Relaxed structures: TlBr2I

In TlBr2I, every Tl atom was replaced by Al, Ga or In. Each began in the structure of TlBr2I, and the atoms and the lattice relaxed within its symmetry.

TlBr2I (P63/mmc), relaxed in PBEsol (GPAW):
{"group": "P6_3/mmc", "cell": {"a": 5.163, "c": 16.435}, "sites": [["Br", "4f", "1/3", "2/3", 0.085], ["I", "2c", "1/3", "2/3", 0.25], ["Tl", "2a", 0, 0, 0]]}

InBr2I (P63/mmc), unstable to distortion according to a learned potential, relaxed in PBEsol (GPAW) (doubtful: two programs disagree under PBEsol):
{"group": "P6_3/mmc", "cell": {"a": 4.913, "c": 17.15}, "sites": [["Br", "4f", "1/3", "2/3", 0.0915], ["I", "2c", "1/3", "2/3", 0.25], ["In", "2a", 0, 0, 0]]}

InBr2I (P63/mmc), unstable to distortion according to a learned potential, relaxed in r2SCAN (VASP) (doubtful: two programs disagree under PBEsol):
{"group": "P6_3/mmc", "cell": {"a": 5.046, "c": 17.189}, "sites": [["Br", "4f", "1/3", "2/3", 0.0914], ["I", "2c", "1/3", "2/3", 0.25], ["In", "2a", 0, 0, 0]]}

InBr2I (P63/mmc), held on the lattice of TlBr2I, relaxed in HSE06 (VASP):
{"group": "P6_3/mmc", "cell": {"a": 5.349, "c": 16.564}, "sites": [["Br", "4f", "1/3", "2/3", 0.0868], ["I", "2c", "1/3", "2/3", 0.25], ["In", "2a", 0, 0, 0]]}

InBr2I (P63/mmc), held on the lattice of TlBr2I, relaxed in PBEsol (GPAW):
{"group": "P6_3/mmc", "cell": {"a": 5.165, "c": 16.43}, "sites": [["Br", "4f", "1/3", "2/3", 0.0846], ["I", "2c", "1/3", "2/3", 0.25], ["In", "2a", 0, 0, 0]]}

InBr2I (P63/mmc), held on the lattice of TlBr2I, relaxed in r2SCAN (VASP):
{"group": "P6_3/mmc", "cell": {"a": 5.239, "c": 16.666}, "sites": [["Br", "4f", "1/3", "2/3", 0.0863], ["I", "2c", "1/3", "2/3", 0.25], ["In", "2a", 0, 0, 0]]}
